HfTiCN (I41md)

HfTiCN was derived from HfZrCN (I41md; itself made from ZrN by substitution) by replacing Zr by Ti.

r2SCAN: meta-GGA DFT, gave the structure
HSE06: hybrid DFT, relaxed for itself
PBEsol: plane-wave DFT, relaxed for itself

Computing times, on virtual CPUs of a shared AMD EPYC server
Method | k-points | One run
r2SCAN | 11×11×11 | 1.7 min on 1 CPU
PBEsol | 11×11×11 | 74 s on 1 CPU
r2SCAN+SOC | 11×11×11 | 1.7 min on 2 CPUs
HISS | 9×9×9 | 60 s on 8 CPUs
HSE06 | 9×9×9 | 51 s on 8 CPUs
PBEsol+DMFT (w2dynamics) | 12×12×12 | not given
One run is the wall time to compute the 8-atom cell from scratch, at fixed geometry with those k-points, plus any analysis of its bands, orbitals and charges, which differs between methods. DMFT's k-points and times are for primitive cells, which can have fewer atoms, and one run covers its bands and all the iterations of its loop.

The formation energy's elemental references include diamond-cubic C. The resistivity is only the part that phonons cause in a perfect, ordered crystal, by the Boltzmann equation with harmonic phonons and no thermal expansion. In tests, half of 74 compounds measured 1.1 to 2 times r2SCAN's value, or 1.2 to 2.1 times PBEsol's, in part from their defects. A quarter measured more, carbides often several times as much, and a few about a third less than was computed. Spin-orbit coupling is left out, and can matter with Hf: in tests with Ta, W, Re, Ir and Pt, leaving it out put the resistivity 4 to 36% low. The mean over directions is the inverse of the mean conductivity, and is near a polycrystal's value. HSE06 tends to make a metal's bands too wide and its moments too large, so a GGA is often nearer to measurement.

data_HfTiCN
_symmetry_space_group_name_H-M 'I41md'
_symmetry_Int_Tables_number 109
_cell_length_a 4.448
_cell_length_b 4.448
_cell_length_c 8.908
_cell_angle_alpha 90
_cell_angle_beta 90
_cell_angle_gamma 90
loop_
_atom_site_label
_atom_site_fract_x
_atom_site_fract_y
_atom_site_fract_z
C1 0 0 0.2459
N1 0 0 0.7522
Ti1 0 0 0.0039
Hf1 0 0 0.498

At 0 K, r2SCAN finds no imaginary vibration in a supercell of 512 atoms.

Property | r2SCAN | HSE06 | PBEsol
Formation energy (eV/atom) | −1.522 | −1.434 | −1.437
Volume per atom (Å³) | 11.02 | 10.92 | 10.79
Resistivity from phonons at 300 K (mean over directions), in μΩ cm | 19.1 | n/a | 17.2
Bulk modulus (GPa) | n/a | n/a | 267

It has no band gap in r2SCAN, and the states at the Fermi level are mainly Ti d and Hf d. It has none in HISS or HSE06 either. Dynamical mean-field theory (PBEsol+DMFT in w2dynamics; U = 4.6 eV and J = 0.57 eV on Ti d; a static U of 6 eV on N p) describes the paramagnet at 600 K. Such results depend on U and J, and some true Mott insulators stay metals. The paramagnet is a Fermi liquid. It has a mass enhancement of 1.1 and no large unscreened d moment.